Monoclinic Al3Ga3Sb2As4 from first principles

Al3Ga3Sb2As4 was derived from Ga3PAs2 (P3m1; itself made from GaAs by substitution) by replacing P by Sb, then making a 1 + 1 superlattice of Ga and Al (11-20) planes ({110} on the underlying cubic axes).

How was it computed?
We optimised the atoms and lattice with plane-wave PBE in VASP, keeping the symmetry. We then ran r2SCAN (GPAW) on the result. For comparison we relaxed it with the machine-learned potential PET-OMAD-S.

Computing times, on virtual CPUs of a shared server
Method | k-points | One run
PBE (VASP) | 6×3×2 | not given
r2SCAN (GPAW) | 6×3×2 | 8.8 min on 4 CPUs
PET-OMAD-S | n/a | under 1 s on 1 CPU
One run is the wall time to compute the 12-atom cell from scratch, at fixed geometry with those k-points, plus any analysis of its bands, orbitals and charges, which differs between methods.

Where are the atoms?
The crystal is monoclinic (Pm). Its primitive cell in extended XYZ format, in Å:
12
Lattice="0 0 -4.1789 -0.006 -7.2296 0 -10.2492 -0.0085 0" pbc="T T T"
Sb -7.712 -7.23 0
Sb -7.703 -3.622 -2.089
Al -0.148 -0.005 0
Al -6.669 -4.826 0
Al -3.424 -2.41 0
Ga -0.139 -3.611 -2.089
Ga -6.693 -1.21 -2.089
Ga -3.415 -6.033 -2.089
As -4.196 -4.815 0
As -4.204 -1.218 -2.089
As -0.936 -2.402 0
As -0.918 -6.034 -2.089

What does the calculation predict?
Property | PBE | PET-OMAD-S | r2SCAN
Band gap (eV) | 0.00 | n/a | 0.26
Formation energy (eV/atom) | −0.295 | −0.256 | n/a
Volume per atom (Å³) | 25.80 | 24.77 | n/a
Bulk modulus (GPa) | n/a | 59 | n/a

It has no band gap in PBE.

What is known of its stability?
At 0 K, PET-OMAD-S finds no imaginary vibration in a supercell of 24 atoms.